Relaxed structures: IrPt3GeSi3

In IrPt3GeSi3, every Pt atom was replaced by Co, Ni or Pd. Each began in the structure of IrPt3GeSi3, and the atoms and the lattice relaxed within its symmetry.

IrPt3GeSi3 (Pm), relaxed in PBEsol (VASP):
{"group": "Pm", "cell": {"a": 5.517, "b": 3.616, "c": 6.001, "beta": 90.23}, "sites": [["Ge", "1b", 0.3261, 0.5, 0.0895], ["Ir", "1a", 0.5057, 0, 0.315], ["Pt", "1a", 0.9972, 0, 0.1954], ["Pt", "1b", 0.5029, 0.5, 0.6924], ["Pt", "1b", 0.9991, 0.5, 0.7961], ["Si", "1a", 0.1847, 0, 0.5807], ["Si", "1a", 0.6752, 0, 0.9208], ["Si", "1b", 0.809, 0.5, 0.41]]}

IrNi3GeSi3 (Pm), relaxed in PBEsol (VASP):
{"group": "Pm", "cell": {"a": 5.223, "b": 3.385, "c": 5.806, "beta": 90.13}, "sites": [["Ge", "1b", 0.3097, 0.5, 0.9315], ["Ir", "1a", 0.5118, 0, 0.6824], ["Ni", "1a", 0.003, 0, 0.8057], ["Ni", "1b", 0.4982, 0.5, 0.3062], ["Ni", "1b", 0.9858, 0.5, 0.2014], ["Si", "1a", 0.18, 0, 0.4098], ["Si", "1a", 0.6878, 0, 0.0865], ["Si", "1b", 0.8236, 0.5, 0.5764]]}

IrCo3GeSi3 (Pm), held on the lattice of IrPt3GeSi3, relaxed in PBEsol (VASP):
{"group": "Pm", "cell": {"a": 5.517, "b": 3.616, "c": 6.001, "beta": 90.23}, "sites": [["Co", "1a", 0.9935, 0, 0.2189], ["Co", "1b", 0.5078, 0.5, 0.7079], ["Co", "1b", 0.9975, 0.5, 0.7777], ["Ge", "1b", 0.2899, 0.5, 0.0754], ["Ir", "1a", 0.5088, 0, 0.3021], ["Si", "1a", 0.1907, 0, 0.5877], ["Si", "1a", 0.703, 0, 0.908], ["Si", "1b", 0.8088, 0.5, 0.4222]]}
